Monoclinic SbB3N4 from first principles

SbB3N4 was derived from AlB3N4 (C2/m; itself made from BN by substitution) by replacing Al by In, then replacing In by Sb.

Method
We optimised the atoms and lattice with plane-wave rev-vdW-DF2 in VASP, keeping the symmetry.

Computing times, on virtual CPUs of a shared server
Method | k-points | One run
rev-vdW-DF2 (VASP) | 11×11×3 | 2.5 min on 8 CPUs
r2SCAN+rVV10 (VASP) | 11×11×3 | 4.7 min on 8 CPUs
One run is the wall time to compute the 16-atom cell from scratch, at fixed geometry with those k-points, plus any analysis of its bands, orbitals and charges, which differs between methods.

An atom moved by 1.6 Å as the cell relaxed, so its bonds may not be those that it was built with. The cell's proportions changed by 63% as it relaxed. A machine-learned potential finds that this structure, once disturbed, distorts and gains at least 17 meV per atom. The density of states is a broadened average over interpolated bands, and can be 20% or more from the value at the Fermi level itself.

Structure
The crystal is monoclinic (C2/m). Its primitive cell in fractional coordinates:
a, b, c = 2.637, 6.68, 10.51 Å; α, β, γ = 77.49°, 90°, 101.38°
B 0.6606 0.3212 0.3099
B 0.4335 0.867 0.2727
B 0.5665 0.133 0.7273
B 0.3394 0.6788 0.6901
B 0.1305 0.261 0.52
B 0.8695 0.739 0.48
N 0.4883 0.9767 0.1364
N 0.1639 0.3279 0.2443
N 0.8361 0.6721 0.7557
N 0.5117 0.0233 0.8636
N 0.3548 0.7095 0.5481
N 0.0923 0.1846 0.661
N 0.9077 0.8154 0.339
N 0.6452 0.2905 0.4519
Sb 0.1106 0.2213 0.0683
Sb 0.8894 0.7787 0.9317

Properties
Method | Formation energy (eV/atom) | Volume per atom (Å³) | Density of states within 0.4 eV of E_F (states/eV per atom)
rev-vdW-DF2 | −0.657 | 11.06 | 0.10

It has no band gap in rev-vdW-DF2, and the states at the Fermi level are mainly N p. Local-orbital LDA in the program SIESTA disagrees on the formation energy, giving −0.987 eV/atom. The tight-binding model GFN1-xTB has no result, as it relaxes the crystal to another structure.